Relaxed structures: ZnWO4

Films of ZnWO4 with (001) faces were cut to different thicknesses. Each has the bulk's composition, and bare surfaces. The in-plane lattice was held at the bulk's, and all atoms relaxed.

The (001) surface of ZnWO4 (P2/c), 4.9 Å film, relaxed in PBEsol (VASP):
12
Lattice="4.6713 0 0 0 5.7172 0 0 0 17.2733" pbc="T T F"
O 3.633 2.872 6.532
O 3.633 5.703 6.531
W 4.156 1.429 7.443
Zn 2.784 4.288 7.486
O 1.262 1.429 7.719
O 1.006 4.288 8.135
O 3.561 1.429 9.138
O 3.305 4.288 9.554
Zn 1.782 1.429 9.788
W 0.411 4.288 9.83
O 0.934 0.014 10.742
O 0.934 2.845 10.742

The (001) surface of ZnWO4 (P2/c), 7.4 Å film, relaxed in PBEsol (VASP):
18
Lattice="4.6713 0 0 0 5.7172 0 0 0 19.7366" pbc="T T F"
O 3.662 0.044 6.484
O 3.501 2.825 6.486
Zn 2.573 4.316 7.269
W 4.077 1.455 7.506
O 1.163 1.581 7.692
O 1.074 4.496 8.427
O 3.547 3.032 9.026
O 3.56 0.359 9.074
Zn 2.27 1.659 9.868
W 4.606 4.412 9.868
O 0.98 0.359 10.663
O 0.994 3.032 10.711
O 3.466 4.496 11.31
O 3.377 1.581 12.045
W 0.464 1.455 12.231
Zn 1.968 4.316 12.467
O 0.878 0.044 13.253
O 1.039 2.825 13.251

The (001) surface of ZnWO4 (P2/c), 9.9 Å film, relaxed in PBEsol (VASP):
24
Lattice="4.6713 0 0 0 5.7172 0 0 0 22.2" pbc="T T F"
O 3.844 0.461 6.452
O 3.507 3.203 6.468
Zn 2.755 4.751 7.281
W 4.117 1.87 7.518
O 1.19 2.109 7.825
O 1.172 5.102 8.313
O 3.59 3.682 8.999
O 3.538 0.923 9.058
W 0.174 4.818 9.779
Zn 2.075 1.927 9.866
O 1.194 3.566 10.564
O 0.894 0.641 10.786
O 3.62 5.076 11.414
O 3.32 2.152 11.636
Zn 2.439 3.79 12.334
W 4.34 0.899 12.421
O 0.976 4.794 13.142
O 0.924 2.036 13.201
O 3.342 0.615 13.887
O 3.324 3.609 14.375
W 0.397 3.847 14.682
Zn 1.759 0.966 14.919
O 1.007 2.514 15.732
O 0.671 5.256 15.748
